Relaxed structures: Cu2GeSe3

In Cu2GeSe3, every Se atom was replaced by O, S or Te. Each began in the structure of Cu2GeSe3, and the atoms and the lattice relaxed within its symmetry.

Cu2GeS3 (Imm2), held on the lattice of Cu2GeSe3, relaxed in r2SCAN:
{"group": "Imm2", "cell": {"a": 3.987, "b": 11.724, "c": 5.538}, "sites": [["Cu", "4d", 0, 0.3261, 0.9912], ["Ge", "2a", 0, 0, 0.0341], ["S", "2b", 0, 0.5, 0.2753], ["S", "4d", 0, 0.1649, 0.2579]]}

Cu2GeS3 (Imm2), held on the lattice of Cu2GeSe3, relaxed in PBEsol:
{"group": "Imm2", "cell": {"a": 3.974, "b": 11.657, "c": 5.481}, "sites": [["Cu", "4d", 0, 0.3308, 0.9983], ["Ge", "2a", 0, 0, 0.0303], ["S", "2b", 0, 0.5, 0.2603], ["S", "4d", 0, 0.1672, 0.2602]]}
